Relaxed structures: GeSi2O6

Biaxial strain was applied to GeSi2O6 in the (001) plane. Positive strain is tensile. Indices refer to the conventional cell of the ordered crystal (C222). On the hexagonal axes of the simpler crystal in which Si and Ge aren't told apart, (001) is of the type {0001}. The atoms and the rest of the lattice relaxed, so that the only stress is the imposed one.

GeSi2O6 (C222), -1.6% biaxial strain in the (001) plane, relaxed in r2SCAN (VASP):
{"group": "C222", "cell": {"a": 5.037, "b": 8.881, "c": 5.768}, "sites": [["Ge", "2b", 0, 0.5, 0], ["O", "4h", 0, 0.2164, 0.5], ["O", "8l", 0.2082, 0.3959, 0.1747], ["Si", "4k", 0.25, 0.25, 0.3363]]}

GeSi2O6 (C222), -1.6% biaxial strain in the (001) plane, relaxed in PBEsol (GPAW):
{"group": "C222", "cell": {"a": 5.089, "b": 8.939, "c": 5.807}, "sites": [["Ge", "2b", 0, 0.5, 0], ["O", "4h", 0, 0.216, 0.5], ["O", "8l", 0.2135, 0.3975, 0.1746], ["Si", "4k", 0.25, 0.25, 0.3358]]}

GeSi2O6 (C222), -0.8% biaxial strain in the (001) plane, relaxed in r2SCAN (VASP):
{"group": "C222", "cell": {"a": 5.078, "b": 8.953, "c": 5.713}, "sites": [["Ge", "2b", 0, 0.5, 0], ["O", "4h", 0, 0.2171, 0.5], ["O", "8l", 0.207, 0.3952, 0.1742], ["Si", "4k", 0.25, 0.25, 0.3362]]}

GeSi2O6 (C222), -0.8% biaxial strain in the (001) plane, relaxed in PBEsol (GPAW):
{"group": "C222", "cell": {"a": 5.131, "b": 9.011, "c": 5.752}, "sites": [["Ge", "2b", 0, 0.5, 0], ["O", "4h", 0, 0.2168, 0.5], ["O", "8l", 0.2122, 0.3968, 0.1741], ["Si", "4k", 0.25, 0.25, 0.3358]]}

GeSi2O6 (C222), +0.8% biaxial strain in the (001) plane, relaxed in r2SCAN (VASP):
{"group": "C222", "cell": {"a": 5.16, "b": 9.097, "c": 5.602}, "sites": [["Ge", "2b", 0, 0.5, 0], ["O", "4h", 0, 0.2184, 0.5], ["O", "8l", 0.2048, 0.3941, 0.1732], ["Si", "4k", 0.25, 0.25, 0.3361]]}

GeSi2O6 (C222), +0.8% biaxial strain in the (001) plane, relaxed in PBEsol (GPAW):
{"group": "C222", "cell": {"a": 5.213, "b": 9.157, "c": 5.637}, "sites": [["Ge", "2b", 0, 0.5, 0], ["O", "4h", 0, 0.2181, 0.5], ["O", "8l", 0.2099, 0.3956, 0.1731], ["Si", "4k", 0.25, 0.25, 0.3357]]}

GeSi2O6 (C222), +1.6% biaxial strain in the (001) plane, relaxed in r2SCAN (VASP):
{"group": "C222", "cell": {"a": 5.201, "b": 9.17, "c": 5.544}, "sites": [["Ge", "2b", 0, 0.5, 0], ["O", "4h", 0, 0.219, 0.5], ["O", "8l", 0.2039, 0.3935, 0.1727], ["Si", "4k", 0.25, 0.25, 0.3361]]}

GeSi2O6 (C222), +1.6% biaxial strain in the (001) plane, relaxed in PBEsol (GPAW):
{"group": "C222", "cell": {"a": 5.255, "b": 9.229, "c": 5.578}, "sites": [["Ge", "2b", 0, 0.5, 0], ["O", "4h", 0, 0.2187, 0.5], ["O", "8l", 0.2088, 0.395, 0.1725], ["Si", "4k", 0.25, 0.25, 0.3357]]}

GeSi2O6 (C222), +1.6% biaxial strain in the (001) plane, other dimensions held, relaxed in r2SCAN (VASP):
{"group": "C222", "cell": {"a": 5.201, "b": 9.17, "c": 5.658}, "sites": [["Ge", "2b", 0, 0.5, 0], ["O", "4h", 0, 0.219, 0.5], ["O", "8l", 0.2005, 0.3928, 0.1739], ["Si", "4k", 0.25, 0.25, 0.3369]]}

GeSi2O6 (C222), +1.6% biaxial strain in the (001) plane, other dimensions held, relaxed in PBEsol (GPAW):
{"group": "C222", "cell": {"a": 5.255, "b": 9.229, "c": 5.695}, "sites": [["Ge", "2b", 0, 0.5, 0], ["O", "4h", 0, 0.2188, 0.5], ["O", "8l", 0.2051, 0.3942, 0.1737], ["Si", "4k", 0.25, 0.25, 0.3366]]}
